Orthorhombic Cs2Rb2Na8AsP3 from first principles

Cs2Rb2Na8AsP3 was modelled from CsRbLi4As2 (Pmm2) by replacing Li by Na, then replacing 75% of the As by P in an ordered pattern.

Method
We optimised the atoms and lattice with plane-wave HSE06 in VASP, keeping the symmetry. For comparison we relaxed it with r2SCAN (VASP) and the machine-learned potential SevenNet-0.

Computing times, on virtual CPUs of a shared Intel Xeon server
Method | k-points | One run
HSE06 (VASP) | 2×2×2 | 4.8 min on 12 CPUs
r2SCAN (VASP) | 4×4×4 | 4.7 min on 8 CPUs
r2SCAN+D3(BJ) (VASP) | 4×4×4 | 15 min on 2 CPUs
rMS-RPBEl (VASP) | 4×4×4 | 9.1 min on 2 CPUs
M06-SX (VASP) | 2×2×2 | 5.7 min on 8 CPUs
SevenNet-0 | n/a | under 1 s on 1 CPU
One run is the wall time to compute the 16-atom cell from scratch, at fixed geometry with those k-points, plus any analysis of its bands, orbitals and charges, which differs between methods. Semilocal runs correct the energies, forces and stresses of HSE06 (VASP) for a coarse k-mesh, and a single run's time leaves them out.

The formation energy's elemental references include orthorhombic P. The HSE06 k-mesh is coarse, which can put its gap about 0.05 eV off.

Structure
The crystal is orthorhombic (Fmm2). Its primitive cell in extended XYZ format, in Å:
16
Lattice="6.8728 0 -4.9955 -6.8728 0 -4.9955 0 7.3354 4.9955" pbc="T T T"
Na 1.503 3.62 -0.043
Na 1.503 3.62 -4.953
Na -1.503 3.62 -4.953
Na -1.503 3.62 -0.043
Na -4.865 5.121 -2.498
Na 1.928 5.215 -2.498
Na -1.928 5.215 -2.498
Na 4.865 5.121 -2.498
P 3.436 5.815 0
P -3.436 5.815 0
P 0 3.026 -2.498
As 0 2.915 -7.493
Rb -3.439 1.191 -2.498
Rb 3.439 1.191 -2.498
Cs 0 0.171 -0.078
Cs 0 0.171 -4.917

Properties
Band gap (eV): HSE06 gives 0.77, r2SCAN gives 0.61
Formation energy (eV/atom): HSE06 gives −0.338, r2SCAN gives −0.432, SevenNet-0 gives −0.294
Volume per atom (Å³): HSE06 gives 31.48, r2SCAN gives 31.35, SevenNet-0 gives 32.69
Bulk modulus (GPa): SevenNet-0 gives 15

In HSE06 the gap is indirect; the valence edge is mainly P p and As p; the conduction edge is mainly P s and Na s. Local-orbital PBEsol in the program SIESTA disagrees on the band gap, giving 0.16 eV. WC in the program GPAW disagrees on the band gap, giving 0.18 eV.

Stability
At 0 K, SevenNet-0 finds no imaginary vibration in a supercell of 64 atoms.